Relaxed structures: TaCuZn2

Films of TaCuZn2 with (110) faces were cut to different thicknesses. Each has the bulk's composition, and bare surfaces. The in-plane lattice was held at the bulk's, and all atoms relaxed.

TaCuZn2 (P4mm), relaxed in r2SCAN+D3(BJ) (our DFT code):
{"group": "P4mm", "cell": {"a": 2.805, "c": 7.079}, "sites": [["Cu", "1b", 0.5, 0.5, 0.7362], ["Ta", "1a", 0, 0, 0.0005], ["Zn", "1a", 0, 0, 0.5208], ["Zn", "1b", 0.5, 0.5, 0.2777]]}

TaCuZn2 (P4mm), relaxed in vdW-DF-cx (SIESTA):
{"group": "P4mm", "cell": {"a": 2.801, "c": 7.126}, "sites": [["Cu", "1b", 0.5, 0.5, 0.7369], ["Ta", "1a", 0, 0, 0.001], ["Zn", "1a", 0, 0, 0.519], ["Zn", "1b", 0.5, 0.5, 0.2784]]}

The (110) surface of TaCuZn2 (P4mm), 4.0 Å film, relaxed in r2SCAN (our DFT code):
8
Lattice="7.1615 0 0 0 3.9843 0 0 0 14.9827" pbc="T T F"
Zn 3.405 1.992 6.144
Zn 5.077 0 6.551
Ta 0.005 1.992 6.609
Cu 2.002 0 6.687
Cu 2.002 1.992 8.295
Ta 0.005 0 8.374
Zn 5.077 1.992 8.432
Zn 3.405 0 8.838

The (110) surface of TaCuZn2 (P4mm), 4.0 Å film, relaxed in PBEsol (our DFT code):
8
Lattice="7.1552 0 0 0 3.9583 0 0 0 14.9827" pbc="T T F"
Zn 3.412 1.979 6.175
Zn 5.088 0 6.549
Ta 0.003 1.979 6.608
Cu 1.978 0 6.688
Cu 1.978 1.979 8.294
Ta 0.003 0 8.374
Zn 5.088 1.979 8.434
Zn 3.412 0 8.808

The (110) surface of TaCuZn2 (P4mm), 4.0 Å film, relaxed in r2SCAN+D3(BJ) (our DFT code):
8
Lattice="7.0786 0 0 0 3.9668 0 0 0 14.9827" pbc="T T F"
Zn 3.366 1.983 6.114
Zn 5.005 0 6.541
Ta 0.006 1.983 6.604
Cu 1.991 0 6.68
Cu 1.991 1.983 8.303
Ta 0.006 0 8.379
Zn 5.005 1.983 8.442
Zn 3.366 0 8.868

The (110) surface of TaCuZn2 (P4mm), 4.0 Å film, relaxed in vdW-DF-cx (SIESTA):
8
Lattice="7.1275 0 0 0 3.9624 0 0 0 14.9827" pbc="T T F"
Zn 3.422 1.981 6.172
Zn 5.04 0 6.543
Ta 7.124 1.981 6.609
Cu 1.981 0 6.666
Cu 1.981 1.981 8.317
Ta 7.124 0 8.374
Zn 5.04 1.981 8.439
Zn 3.422 0 8.81

The (110) surface of TaCuZn2 (P4mm), 5.9 Å film, relaxed in r2SCAN (our DFT code):
12
Lattice="7.1615 0 0 0 3.9843 0 0 0 16.9654" pbc="T T F"
Zn 3.396 1.992 6.346
Zn 5.147 0 6.41
Cu 1.872 0 6.621
Ta 0.073 1.992 6.659
Zn 3.512 0 8.483
Ta 7.08 0 8.483
Cu 1.968 1.992 8.483
Zn 5.092 1.992 8.483
Cu 1.872 0 10.344
Ta 0.073 1.992 10.306
Zn 5.147 0 10.555
Zn 3.396 1.992 10.619

The (110) surface of TaCuZn2 (P4mm), 5.9 Å film, relaxed in PBEsol (our DFT code):
12
Lattice="7.1552 0 0 0 3.9583 0 0 0 16.9654" pbc="T T F"
Zn 5.158 0 6.413
Zn 3.393 1.979 6.369
Cu 1.861 0 6.636
Ta 0.068 1.979 6.656
Zn 3.513 0 8.483
Ta 7.073 0 8.483
Cu 1.948 1.979 8.483
Zn 5.102 1.979 8.483
Cu 1.861 0 10.329
Ta 0.068 1.979 10.31
Zn 5.158 0 10.552
Zn 3.393 1.979 10.596

The (110) surface of TaCuZn2 (P4mm), 5.9 Å film, relaxed in r2SCAN+D3(BJ) (our DFT code):
12
Lattice="7.0786 0 0 0 3.9668 0 0 0 16.9654" pbc="T T F"
Zn 3.363 1.983 6.322
Zn 5.076 0 6.391
Cu 1.859 0 6.613
Ta 0.071 1.983 6.651
Zn 3.477 0 8.483
Ta 6.988 0 8.483
Cu 1.956 1.983 8.483
Zn 5.02 1.983 8.483
Ta 0.071 1.983 10.315
Cu 1.859 0 10.352
Zn 5.076 0 10.575
Zn 3.363 1.983 10.643

The (110) surface of TaCuZn2 (P4mm), 5.9 Å film, relaxed in vdW-DF-cx (SIESTA):
12
Lattice="7.1275 0 0 0 3.9624 0 0 0 16.9654" pbc="T T F"
Zn 5.125 0 6.424
Zn 3.397 1.981 6.366
Cu 1.859 0 6.599
Ta 0.059 1.981 6.648
Zn 3.494 0 8.483
Ta 7.053 0 8.483
Cu 1.962 1.981 8.483
Zn 5.057 1.981 8.483
Ta 0.059 1.981 10.317
Cu 1.859 0 10.367
Zn 5.125 0 10.541
Zn 3.397 1.981 10.599

The (110) surface of TaCuZn2 (P4mm), 7.9 Å film, relaxed in r2SCAN (our DFT code):
16
Lattice="7.1615 0 0 0 3.9843 0 0 0 18.9481" pbc="T T F"
Zn 3.386 1.992 6.344
Zn 5.169 0 6.466
Cu 1.869 0 6.62
Ta 0.06 1.992 6.581
Zn 5.162 1.992 8.433
Zn 3.456 0 8.531
Ta 7.134 0 8.459
Cu 1.904 1.992 8.467
Zn 3.456 1.992 10.417
Cu 1.904 0 10.481
Zn 5.162 0 10.515
Ta 7.134 1.992 10.489
Cu 1.869 1.992 12.328
Ta 0.06 0 12.367
Zn 5.169 1.992 12.482
Zn 3.386 0 12.604

The (110) surface of TaCuZn2 (P4mm), 7.9 Å film, relaxed in PBEsol (our DFT code):
16
Lattice="7.1552 0 0 0 3.9583 0 0 0 18.9481" pbc="T T F"
Zn 3.378 1.979 6.36
Zn 5.174 0 6.477
Cu 1.861 0 6.636
Ta 0.06 1.979 6.594
Zn 5.165 1.979 8.433
Zn 3.458 0 8.533
Ta 7.127 0 8.465
Cu 1.892 1.979 8.478
Zn 3.458 1.979 10.415
Cu 1.892 0 10.47
Zn 5.165 0 10.515
Ta 7.127 1.979 10.483
Cu 1.861 1.979 12.312
Ta 0.06 0 12.355
Zn 5.174 1.979 12.472
Zn 3.378 0 12.588

The (110) surface of TaCuZn2 (P4mm), 7.9 Å film, relaxed in r2SCAN+D3(BJ) (our DFT code):
16
Lattice="7.0786 0 0 0 3.9668 0 0 0 18.9481" pbc="T T F"
Zn 3.357 1.983 6.32
Zn 5.095 0 6.454
Cu 1.859 0 6.612
Ta 0.055 1.983 6.57
Zn 5.092 1.983 8.431
Zn 3.419 0 8.534
Ta 7.048 0 8.456
Cu 1.89 1.983 8.459
Zn 3.419 1.983 10.414
Cu 1.89 0 10.489
Zn 5.092 0 10.517
Ta 7.048 1.983 10.492
Cu 1.859 1.983 12.336
Ta 0.055 0 12.378
Zn 5.095 1.983 12.494
Zn 3.357 0 12.628

The (110) surface of TaCuZn2 (P4mm), 7.9 Å film, relaxed in vdW-DF-cx (SIESTA):
16
Lattice="7.1275 0 0 0 3.9624 0 0 0 18.9481" pbc="T T F"
Zn 3.394 1.981 6.384
Zn 5.138 0 6.476
Cu 1.858 0 6.611
Ta 0.043 1.981 6.591
Zn 3.458 0 8.517
Ta 7.097 0 8.464
Cu 1.899 1.981 8.482
Zn 5.119 1.981 8.454
Zn 3.458 1.981 10.431
Cu 1.899 0 10.466
Zn 5.119 0 10.494
Ta 7.097 1.981 10.485
Cu 1.858 1.981 12.337
Ta 0.043 0 12.358
Zn 5.138 1.981 12.472
Zn 3.394 0 12.564
